Relaxed structures from a DFT study of N on As's site in AlAs (F-43m); neutral

They can include metastable forms, forms that only their symmetry keeps from distorting, and reference structures, such as a clean host or a free molecule. Many lattices were held, and may come from another functional.

A supercell with the defect (32 Al, 31 As and 1 N atoms), relaxed in r2SCAN:
64
Lattice="0 11.3537 0 -11.3537 0 0 0 0 11.3537" pbc="T T T"
Al -5.691 0.002 0.001
Al -2.82 2.835 0.001
Al -5.712 5.639 0.004
Al -11.349 5.66 0.001
Al -8.516 8.531 0.001
Al -2.8 8.551 0.004
Al -11.108 0.243 0.242
Al -8.757 2.594 0.242
N -9.933 1.418 1.418
As -4.256 1.418 1.418
As -7.178 4.173 1.41
As -1.335 4.173 1.426
As -9.933 7.094 1.418
As -4.256 7.094 1.418
As -7.178 10.016 1.427
As -1.335 10.016 1.41
Al -8.757 0.243 2.593
Al -11.108 2.594 2.592
Al -2.82 0.002 2.834
Al -5.691 2.835 2.834
Al -2.799 5.639 2.83
Al -8.516 5.66 2.834
Al -11.349 8.531 2.834
Al -5.712 8.551 2.83
As -7.178 1.409 4.173
As -1.335 1.426 4.173
As -9.942 4.173 4.173
As -4.256 4.248 4.249
As -7.102 7.095 4.249
As -1.41 7.094 4.249
As -4.257 9.941 4.249
As -9.925 10.016 4.173
Al -5.712 0.005 5.638
Al -2.799 2.831 5.638
Al -11.345 5.639 5.638
Al -8.519 8.551 5.638
Al -11.349 0.002 5.658
Al -8.516 2.835 5.658
Al -5.675 5.675 5.674
Al -2.836 8.515 5.674
As -9.933 1.418 7.095
As -4.256 1.418 7.095
As -7.103 4.248 7.096
As -1.41 4.248 7.094
As -9.933 7.094 7.095
As -4.256 7.094 7.095
As -7.102 9.941 7.094
As -1.41 9.941 7.096
Al -8.516 0.002 8.53
Al -11.349 2.835 8.53
Al -2.836 5.675 8.514
Al -5.675 8.515 8.514
Al -2.799 0.005 8.55
Al -5.712 2.831 8.55
Al -8.519 5.639 8.55
Al -11.346 8.551 8.55
As -4.257 4.248 9.941
As -7.103 7.094 9.941
As -1.41 7.095 9.941
As -4.256 9.941 9.941
As -7.178 1.426 10.017
As -1.335 1.409 10.016
As -9.925 4.173 10.017
As -9.942 10.016 10.017

A supercell with the defect (108 Al, 107 As and 1 N atoms), relaxed in r2SCAN:
216
Lattice="0 17.0306 0 -17.0306 0 0 0 0 17.0306" pbc="T T T"
Al -11.376 0 0
Al -5.671 0.006 0.006
Al -8.519 2.832 0.006
Al -2.815 2.838 -0.001
Al -11.413 5.617 0.007
Al -5.669 5.67 0.004
Al 0.001 5.654 -0.001
Al -14.198 8.51 0.006
Al -8.53 8.5 0.005
Al -2.831 8.508 0.004
Al -17.023 11.359 0.006
Al -11.36 11.361 0.004
Al -5.661 11.368 0.005
Al -14.191 14.215 -0.001
Al -8.522 14.199 0.004
Al -2.778 14.252 0.006
Al -16.779 0.25 0.25
Al -14.442 2.587 0.25
N -15.611 1.418 1.419
As -9.947 1.419 1.419
As -4.243 1.419 1.419
As -12.868 4.162 1.412
As -1.323 4.162 1.426
As -7.096 4.253 1.419
As -15.611 7.082 1.419
As -9.969 7.061 1.413
As -4.222 7.061 1.425
As -12.777 9.934 1.419
As -7.096 9.934 1.419
As -1.414 9.934 1.419
As -15.611 12.786 1.419
As -9.969 12.808 1.425
As -4.222 12.808 1.413
As -7.096 15.615 1.419
As -12.868 15.706 1.426
As -1.323 15.706 1.412
Al -14.442 0.251 2.587
Al -16.779 2.587 2.587
Al -8.52 0.006 2.831
Al -2.815 0 2.838
Al -11.376 2.838 2.838
Al -5.671 2.831 2.831
Al -2.778 5.617 2.831
Al -14.191 5.654 2.838
Al -8.522 5.669 2.834
Al -17.023 8.51 2.831
Al -11.36 8.508 2.834
Al -5.662 8.5 2.832
Al -14.198 11.358 2.831
Al -8.529 11.368 2.832
Al -2.831 11.361 2.834
Al -5.669 14.199 2.834
Al 0.001 14.215 2.838
Al -11.413 14.252 2.831
As -12.868 1.412 4.162
As -1.323 1.426 4.162
As -15.618 4.162 4.162
As -4.243 4.246 4.246
As -1.408 7.081 4.246
As -12.784 12.787 4.246
As -9.948 15.622 4.246
As -15.604 15.706 4.162
As -7.096 1.419 4.253
As -9.944 4.252 4.252
As -12.778 7.086 4.252
As -7.095 7.089 4.251
As -15.611 9.934 4.253
As -9.941 9.935 4.251
As -4.251 9.933 4.251
As -7.096 12.779 4.25
As -1.413 12.782 4.252
As -4.248 15.616 4.252
Al -11.413 0.007 5.616
Al -2.778 2.831 5.616
Al -17.023 5.617 5.616
Al -14.199 14.252 5.616
Al -5.669 0.004 5.669
Al 0.001 0 5.653
Al -14.191 2.838 5.653
Al -8.522 2.834 5.669
Al -11.355 5.674 5.674
Al -5.668 5.668 5.668
Al -14.196 8.508 5.669
Al -8.515 8.515 5.671
Al -2.83 8.507 5.668
Al -17.026 11.361 5.669
Al -11.361 11.361 5.668
Al -5.676 11.354 5.671
Al -8.523 14.2 5.668
Al -2.836 14.194 5.674
As -15.611 1.419 7.082
As -9.969 1.413 7.061
As -4.222 1.425 7.061
As -1.408 4.246 7.082
As -12.778 4.252 7.086
As -7.095 4.25 7.089
As -15.617 7.061 7.061
As -9.936 7.094 7.094
As -4.253 7.091 7.091
As -12.779 9.935 7.089
As -7.096 9.934 7.093
As -1.412 9.933 7.089
As -15.605 12.808 7.061
As -9.939 12.777 7.091
As -4.256 12.774 7.094
As -12.784 15.622 7.082
As -7.096 15.618 7.089
As -1.413 15.617 7.086
Al -14.198 0.006 8.51
Al -8.53 0.006 8.5
Al -2.831 0.004 8.507
Al -17.023 2.831 8.51
Al -11.36 2.834 8.507
Al -5.662 2.832 8.5
Al -14.196 5.669 8.507
Al -8.515 5.671 8.514
Al -2.83 5.668 8.507
Al -17.024 8.5 8.5
Al -11.359 8.515 8.514
Al -5.674 8.513 8.513
Al -14.197 11.368 8.5
Al -8.517 11.356 8.513
Al -2.832 11.354 8.514
Al -17.026 14.199 8.507
Al -11.361 14.2 8.507
Al -5.676 14.197 8.514
As -12.777 1.419 9.934
As -7.096 1.419 9.934
As -1.415 1.419 9.934
As -15.611 4.253 9.934
As -9.941 4.25 9.935
As -4.251 4.25 9.934
As -12.779 7.089 9.935
As -7.096 7.093 9.934
As -1.412 7.089 9.933
As -15.611 9.934 9.934
As -9.937 9.934 9.934
As -4.254 9.934 9.934
As -12.78 12.779 9.934
As -7.096 12.775 9.934
As -1.412 12.779 9.935
As -15.611 15.615 9.934
As -9.941 15.618 9.933
As -4.251 15.618 9.935
Al -17.023 0.006 11.358
Al -11.36 0.004 11.361
Al -5.661 0.006 11.368
Al -14.198 2.832 11.358
Al -8.529 2.832 11.368
Al -2.831 2.834 11.361
Al -17.026 5.67 11.36
Al -11.362 5.668 11.361
Al -5.676 5.671 11.354
Al -14.197 8.5 11.368
Al -8.517 8.513 11.355
Al -2.832 8.515 11.354
Al -17.024 11.368 11.368
Al -11.359 11.354 11.354
Al -5.674 11.356 11.355
Al -14.196 14.199 11.361
Al -8.515 14.197 11.354
Al -2.83 14.2 11.361
As -15.611 1.419 12.786
As -9.969 1.425 12.808
As -4.222 1.413 12.808
As -12.784 4.246 12.787
As -7.096 4.25 12.779
As -1.413 4.252 12.782
As -15.605 7.06 12.808
As -9.939 7.091 12.777
As -4.256 7.094 12.774
As -12.78 9.933 12.779
As -7.096 9.934 12.776
As -1.412 9.935 12.779
As -15.617 12.808 12.808
As -9.935 12.774 12.774
As -4.253 12.777 12.777
As -12.778 15.616 12.782
As -7.095 15.618 12.779
As -1.408 15.622 12.787
Al -14.191 -0.001 14.214
Al -8.522 0.004 14.199
Al -5.669 2.834 14.199
Al 0 2.838 14.214
Al -8.523 5.668 14.2
Al -2.836 5.675 14.194
Al -17.026 8.508 14.199
Al -11.362 8.507 14.2
Al -5.676 8.515 14.197
Al -14.196 11.361 14.199
Al -8.515 11.354 14.197
Al -2.83 11.361 14.2
Al -11.355 14.194 14.194
Al -5.668 14.2 14.2
Al -2.778 0.007 14.251
Al -11.413 2.831 14.252
Al -14.199 5.617 14.252
Al -17.023 14.252 14.252
As -7.095 1.419 15.615
As -9.948 4.246 15.622
As -4.248 4.252 15.617
As -12.784 7.081 15.622
As -7.096 7.089 15.618
As -1.413 7.086 15.617
As -15.611 9.934 15.615
As -9.941 9.933 15.618
As -4.251 9.935 15.618
As -12.778 12.782 15.617
As -7.095 12.779 15.618
As -1.408 12.787 15.622
As -9.944 15.616 15.617
As -4.243 15.622 15.622
As -12.868 1.425 15.707
As -1.323 1.412 15.706
As -15.605 4.162 15.707
As -15.618 15.706 15.706

A supercell with the defect (32 Al, 31 As and 1 N atoms), relaxed in HSE06 with r2SCAN's correction to the forces for the k-mesh:
64
Lattice="0 11.3524 0 -11.3524 0 0 0 0 11.3524" pbc="T T T"
Al -5.691 0.002 0.001
Al -2.819 2.834 0.001
Al -5.711 5.638 0.004
Al -11.347 5.659 0.001
Al -8.515 8.531 0.001
Al -2.799 8.551 0.004
Al -11.105 0.245 0.244
Al -8.759 2.592 0.244
N -9.932 1.418 1.418
As -4.256 1.417 1.418
As -7.178 4.171 1.409
As -1.334 4.171 1.426
As -9.932 7.094 1.418
As -4.256 7.093 1.418
As -7.178 10.016 1.427
As -1.334 10.016 1.409
Al -8.758 0.245 2.591
Al -11.104 2.592 2.59
Al -2.819 0.002 2.833
Al -5.691 2.835 2.833
Al -2.799 5.638 2.83
Al -8.515 5.659 2.833
Al -11.347 8.53 2.833
Al -5.711 8.551 2.83
As -7.178 1.409 4.172
As -1.334 1.426 4.172
As -9.941 4.171 4.172
As -4.255 4.248 4.248
As -7.102 7.094 4.248
As -1.41 7.093 4.248
As -4.257 9.939 4.248
As -9.923 10.016 4.172
Al -5.711 0.006 5.637
Al -2.799 2.831 5.637
Al -11.344 5.638 5.637
Al -8.519 8.551 5.637
Al -11.347 0.002 5.657
Al -8.515 2.834 5.657
Al -5.675 5.675 5.674
Al -2.835 8.514 5.674
As -9.932 1.417 7.094
As -4.256 1.417 7.094
As -7.102 4.248 7.095
As -1.41 4.248 7.093
As -9.932 7.093 7.094
As -4.256 7.094 7.094
As -7.102 9.939 7.093
As -1.41 9.939 7.095
Al -8.515 0.002 8.529
Al -2.799 0.006 8.55
Al -11.347 2.835 8.529
Al -5.711 2.831 8.55
Al -8.519 5.638 8.55
Al -2.835 5.675 8.513
Al -5.675 8.514 8.513
Al -11.344 8.551 8.55
As -4.257 4.248 9.94
As -7.102 7.093 9.94
As -1.41 7.094 9.94
As -4.255 9.939 9.94
As -7.179 1.426 10.017
As -1.334 1.409 10.017
As -9.923 4.171 10.017
As -9.941 10.016 10.017

A supercell with the defect (32 Al, 31 As and 1 N atoms), relaxed in PBEsol with r2SCAN's correction to the forces for the k-mesh:
64
Lattice="0 11.3638 0 -11.3638 0 0 0 0 11.3638" pbc="T T T"
Al -5.697 0.002 0.001
Al -2.821 2.837 0.001
Al -5.718 5.643 0.006
Al -11.359 5.664 0.001
Al -8.524 8.54 0.001
Al -2.8 8.56 0.005
Al -11.111 0.25 0.248
Al -8.771 2.59 0.249
N -9.943 1.419 1.42
As -4.26 1.419 1.419
As -7.189 4.172 1.408
As -1.332 4.173 1.432
As -9.942 7.101 1.42
As -4.26 7.101 1.42
As -7.188 10.029 1.432
As -1.332 10.029 1.406
Al -8.77 0.25 2.588
Al -11.111 2.591 2.588
Al -2.82 0.002 2.836
Al -5.697 2.837 2.836
Al -2.8 5.643 2.832
Al -8.524 5.664 2.836
Al -11.359 8.54 2.836
Al -5.718 8.56 2.832
As -7.188 1.407 4.173
As -1.332 1.432 4.173
As -9.954 4.173 4.173
As -9.929 10.029 4.173
As -4.26 4.252 4.253
As -7.109 7.101 4.253
As -1.411 7.1 4.253
As -4.261 9.949 4.253
Al -5.718 0.006 5.642
Al -2.8 2.833 5.641
Al -11.355 5.643 5.642
Al -8.527 8.56 5.642
Al -11.359 0.002 5.662
Al -8.524 2.837 5.662
Al -5.68 5.68 5.68
Al -2.838 8.522 5.679
As -9.942 1.419 7.101
As -4.26 1.419 7.101
As -7.109 4.252 7.102
As -1.411 4.252 7.101
As -9.942 7.101 7.101
As -4.26 7.1 7.101
As -7.109 9.949 7.101
As -1.411 9.949 7.102
Al -8.524 0.002 8.538
Al -11.359 2.837 8.538
Al -2.838 5.68 8.522
Al -5.68 8.522 8.522
Al -2.8 0.006 8.559
Al -5.718 2.832 8.559
Al -8.528 5.643 8.559
Al -11.355 8.56 8.559
As -1.411 7.101 9.95
As -4.26 9.949 9.95
As -7.189 1.43 10.03
As -1.332 1.407 10.029
As -9.931 4.172 10.03
As -4.261 4.252 9.95
As -7.109 7.1 9.95
As -9.954 10.029 10.03
